Trigonal Sn2Si3Ge4C from first principles

This crystal was modelled from Sn2Si3C5 (P3m1; itself made from SiC by substitution) by replacing 80% of the C by Ge in an ordered pattern.

We optimised the atoms and lattice with plane-wave PBE in GPAW, keeping the symmetry.

Computing times, on virtual CPUs of a shared server
Method | k-points | One run
PBE (GPAW) | 11×11×2 | 3.4 min on 2 CPUs
One run is the wall time to compute the 10-atom cell from scratch, at fixed geometry with those k-points, plus any analysis of its bands, orbitals and charges, which differs between methods.

A machine-learned potential finds that this structure, once disturbed, distorts and gains at least 128 meV per atom. The density of states is a broadened average over interpolated bands, and can be 20% or more from the value at the Fermi level itself. The formation energy's elemental references include diamond-cubic C.

Method | Formation energy (eV/atom) | Volume per atom (Å³) | Density of states within 0.4 eV of E_F (states/eV per atom)
PBE | 0.377 | 22.45 | 0.21

It has no band gap in PBE. The machine-learned potential SevenNet-0 has no result, as it relaxes the crystal to another structure.

In PBE it is unstable against its elements.

The crystal is trigonal (P3m1). Its primitive cell in extended XYZ format, in Å:
10
Lattice="3.9542 0 0 -1.9771 3.4245 0 0 0 16.5814" pbc="T T T"
Ge 0 0 15.135
Ge 1.977 1.141 6.222
Ge 0 2.283 2.372
Ge 0 0 9.458
C 0 2.283 12.24
Si 0 0 7.032
Si 0 0 12.703
Si 0 2.283 10.312
Sn 0 2.283 16.317
Sn 1.977 1.141 3.553